Crystal record: Ca3Ir2O6 (R-3c)

This crystal was built from Ca3Co2O6 (R-3c) by replacing Co by Ir.

VASP relaxed the cell in r2SCAN, with PBE PAW potentials (O, Ca_sv, Ir), a 520 eV cutoff, Gaussian smearing of 0.1 eV. That geometry also served for the hybrid HSE06 (VASP). A copy was also relaxed with PBEsol (VASP) and the machine-learned potential MACE-MPA-0.

Computing times, on virtual CPUs of a shared AMD EPYC server
Method | k-points | One run
r2SCAN (VASP) | 5×5×5 | not given
r2SCAN (GPAW) | 5×5×5 | 38 min on 8 CPUs
PBEsol (VASP) | 5×5×5 | not given
v2-sregTM (VASP) | 5×5×5 | not given
HSE06 (VASP) | 3×3×3 | not given
MACE-MPA-0 | n/a | under 1 s on 1 CPU
One run is the wall time to compute the 22-atom cell from scratch, at fixed geometry with those k-points, plus any analysis of its bands, orbitals and charges, which differs between methods.

Spin-orbit coupling is left out of the properties listed below, though the crystal holds Ir.

Property | Method and value
Band gap (eV) | r2SCAN gives 1.44, HSE06 gives 2.74, PBEsol gives 1.11
Formation energy (eV/atom) | r2SCAN gives −2.018, PBEsol gives −1.883
Volume per atom (Å³) | r2SCAN gives 12.36, PBEsol gives 12.14, MACE-MPA-0 gives 12.76
Bulk modulus (GPa) | MACE-MPA-0 gives 84
Harmonic-mean electron mass (m_e) | r2SCAN gives 1.500, PBEsol gives 1.317

In r2SCAN the gap is direct; the valence edge is mainly Ir d and O p; the conduction edge is mainly Ir d.

At 0 K, MACE-MPA-0 finds no imaginary vibration at the zone centre.

{"space_group": "R-3c (No. 167, hexagonal axes)", "abc_angstrom": [8.925, 8.925, 11.829], "angles": [90, 90, 120], "sites": [["O", "36f", 0.1775, 0.0264, 0.1186], ["Ca", "18e", 0, 0.3613, 0.25], ["Ir", "6a", 0, 0, 0.25], ["Ir", "6b", 0, 0, 0]]}

Ca has 8 O at 2.36 to 2.76 Å; Ir has 6 O at 2.04 to 2.15 Å.